Relaxed structures: NbN

In NbN, one Nb atom in 18 was replaced by Ge, Y or Lu. All runs used one cell of 36 atoms, in which the atoms and the lattice relaxed.

Ge substituting for Nb in NbN (P63/mmc), 1 in 18, relaxed in r2SCAN:
{"group": "R3m", "cell": {"a": 8.929, "c": 16.784}, "sites": [["Ge", "3a", 0, 0, 0.971], ["N", "9b", 0.0963, 0.5481, 0.7264], ["N", "9b", 0.0981, 0.5491, 0.5505], ["N", "9b", 0.1093, 0.5546, 0.2234], ["N", "9b", 0.1107, 0.2214, 0.2226], ["N", "9b", 0.1109, 0.2217, 0.3889], ["N", "9b", 0.1111, 0.5555, 0.3885], ["Nb", "3a", 0, 0, 0.3058], ["Nb", "3a", 0, 0, 0.6391], ["Nb", "9b", 0.2204, 0.1102, 0.474], ["Nb", "9b", 0.2211, 0.1105, 0.1364], ["Nb", "9b", 0.2221, 0.4442, 0.4727], ["Nb", "18c", 0.0007, 0.3348, 0.639]]}

Ge substituting for Nb in NbN (P63/mmc), 1 in 18, relaxed in PBEsol:
{"group": "R3m", "cell": {"a": 8.899, "c": 16.56}, "sites": [["Ge", "3a", 0, 0, 0.9713], ["N", "9b", 0.0962, 0.5481, 0.726], ["N", "9b", 0.0979, 0.549, 0.5507], ["N", "9b", 0.1094, 0.5547, 0.2233], ["N", "9b", 0.1105, 0.221, 0.2223], ["N", "9b", 0.1108, 0.2215, 0.3891], ["N", "9b", 0.111, 0.222, 0.722], ["Nb", "3a", 0, 0, 0.3058], ["Nb", "3a", 0, 0, 0.6392], ["Nb", "9b", 0.2201, 0.11, 0.4741], ["Nb", "9b", 0.2208, 0.1104, 0.1362], ["Nb", "9b", 0.2221, 0.4441, 0.4728], ["Nb", "18c", 0.0002, 0.3341, 0.639]]}

Ge substituting for Nb in NbN (P63/mmc), 1 in 18, relaxed in HSE06:
{"group": "R3m", "cell": {"a": 8.871, "c": 16.669}, "sites": [["Ge", "3a", 0, 0, 0.9711], ["N", "9b", 0.0962, 0.5481, 0.7264], ["N", "9b", 0.0981, 0.549, 0.5504], ["N", "9b", 0.1096, 0.5548, 0.2234], ["N", "9b", 0.1106, 0.2211, 0.2226], ["N", "9b", 0.1108, 0.2216, 0.3889], ["N", "9b", 0.111, 0.222, 0.7218], ["Nb", "3a", 0, 0, 0.3058], ["Nb", "3a", 0, 0, 0.6391], ["Nb", "9b", 0.2204, 0.1102, 0.474], ["Nb", "9b", 0.2212, 0.1106, 0.1364], ["Nb", "9b", 0.2221, 0.4442, 0.4727], ["Nb", "18c", 0.0008, 0.3324, 0.9723]]}

Y substituting for Nb in NbN (P63/mmc), 1 in 18, relaxed in r2SCAN:
{"group": "R3m", "cell": {"a": 8.983, "c": 16.713}, "sites": [["N", "9b", 0.0998, 0.5499, 0.725], ["N", "9b", 0.1014, 0.5507, 0.5521], ["N", "9b", 0.1104, 0.2207, 0.3894], ["N", "9b", 0.1105, 0.221, 0.7223], ["N", "9b", 0.1105, 0.221, 0.2219], ["N", "9b", 0.1108, 0.2216, 0.556], ["Nb", "3a", 0, 0, 0.3056], ["Nb", "3a", 0, 0, 0.6393], ["Nb", "9b", 0.2212, 0.1106, 0.4731], ["Nb", "9b", 0.2216, 0.1108, 0.1377], ["Nb", "9b", 0.2221, 0.4442, 0.4724], ["Nb", "18c", 0.0001, 0.3374, 0.9723], ["Y", "3a", 0, 0, 0.9718]]}

Y substituting for Nb in NbN (P63/mmc), 1 in 18, relaxed in PBEsol:
{"group": "R3m", "cell": {"a": 8.943, "c": 16.508}, "sites": [["N", "9b", 0.0996, 0.5498, 0.7248], ["N", "9b", 0.1011, 0.5505, 0.5522], ["N", "9b", 0.1102, 0.2205, 0.3894], ["N", "9b", 0.1103, 0.2207, 0.2219], ["N", "9b", 0.1107, 0.2213, 0.7223], ["N", "9b", 0.111, 0.222, 0.5561], ["Nb", "3a", 0, 0, 0.3057], ["Nb", "3a", 0, 0, 0.6393], ["Nb", "9b", 0.2209, 0.1105, 0.4733], ["Nb", "9b", 0.2213, 0.1106, 0.1375], ["Nb", "9b", 0.2221, 0.4442, 0.4724], ["Nb", "18c", 0.0003, 0.3373, 0.9723], ["Y", "3a", 0, 0, 0.9717]]}

Y substituting for Nb in NbN (P63/mmc), 1 in 18, relaxed in HSE06:
{"group": "R3m", "cell": {"a": 8.929, "c": 16.581}, "sites": [["N", "9b", 0.0999, 0.5499, 0.725], ["N", "9b", 0.1016, 0.5508, 0.552], ["N", "9b", 0.1103, 0.2206, 0.3894], ["N", "9b", 0.1105, 0.2209, 0.222], ["N", "9b", 0.1105, 0.2209, 0.7223], ["N", "9b", 0.1107, 0.2215, 0.556], ["Nb", "3a", 0, 0, 0.3056], ["Nb", "3a", 0, 0, 0.6393], ["Nb", "9b", 0.2213, 0.1107, 0.4732], ["Nb", "9b", 0.2216, 0.1108, 0.1377], ["Nb", "9b", 0.222, 0.444, 0.4723], ["Nb", "18c", 0, 0.3372, 0.9722], ["Y", "3a", 0, 0, 0.9718]]}

Lu substituting for Nb in NbN (P63/mmc), 1 in 18, relaxed in r2SCAN:
{"group": "R3m", "cell": {"a": 8.965, "c": 16.689}, "sites": [["Lu", "3a", 0, 0, 0.972], ["N", "9b", 0.1031, 0.5515, 0.7242], ["N", "9b", 0.1043, 0.5522, 0.553], ["N", "9b", 0.1105, 0.221, 0.7225], ["N", "9b", 0.1105, 0.2211, 0.3892], ["N", "9b", 0.1106, 0.2212, 0.2219], ["N", "9b", 0.1107, 0.2215, 0.5558], ["Nb", "3a", 0, 0, 0.3055], ["Nb", "3a", 0, 0, 0.6392], ["Nb", "9b", 0.2217, 0.1108, 0.4728], ["Nb", "9b", 0.2219, 0.111, 0.1379], ["Nb", "9b", 0.2221, 0.4443, 0.4726], ["Nb", "18c", 0.003, 0.3335, 0.3056]]}

Lu substituting for Nb in NbN (P63/mmc), 1 in 18, relaxed in PBEsol:
{"group": "R3m", "cell": {"a": 8.926, "c": 16.486}, "sites": [["Lu", "3a", 0, 0, 0.9718], ["N", "9b", 0.1028, 0.5514, 0.7241], ["N", "9b", 0.104, 0.552, 0.5531], ["N", "9b", 0.1104, 0.2209, 0.3892], ["N", "9b", 0.1105, 0.221, 0.222], ["N", "9b", 0.1107, 0.2213, 0.7224], ["N", "9b", 0.1109, 0.2218, 0.5559], ["Nb", "3a", 0, 0, 0.3056], ["Nb", "3a", 0, 0, 0.6392], ["Nb", "9b", 0.2215, 0.1107, 0.4729], ["Nb", "9b", 0.2216, 0.1108, 0.1378], ["Nb", "9b", 0.2222, 0.4444, 0.4726], ["Nb", "18c", 0.0001, 0.3362, 0.9722]]}

Lu substituting for Nb in NbN (P63/mmc), 1 in 18, relaxed in HSE06:
{"group": "R3m", "cell": {"a": 8.915, "c": 16.564}, "sites": [["Lu", "3a", 0, 0, 0.9719], ["N", "9b", 0.1025, 0.5512, 0.7245], ["N", "9b", 0.1039, 0.5519, 0.5527], ["N", "9b", 0.1105, 0.2209, 0.7224], ["N", "9b", 0.1105, 0.2209, 0.3892], ["N", "9b", 0.1106, 0.2211, 0.222], ["N", "9b", 0.1107, 0.2214, 0.5558], ["Nb", "3a", 0, 0, 0.3055], ["Nb", "3a", 0, 0, 0.6393], ["Nb", "9b", 0.2217, 0.1109, 0.4729], ["Nb", "9b", 0.222, 0.111, 0.1379], ["Nb", "9b", 0.222, 0.444, 0.4725], ["Nb", "18c", 0.0031, 0.3336, 0.3056]]}
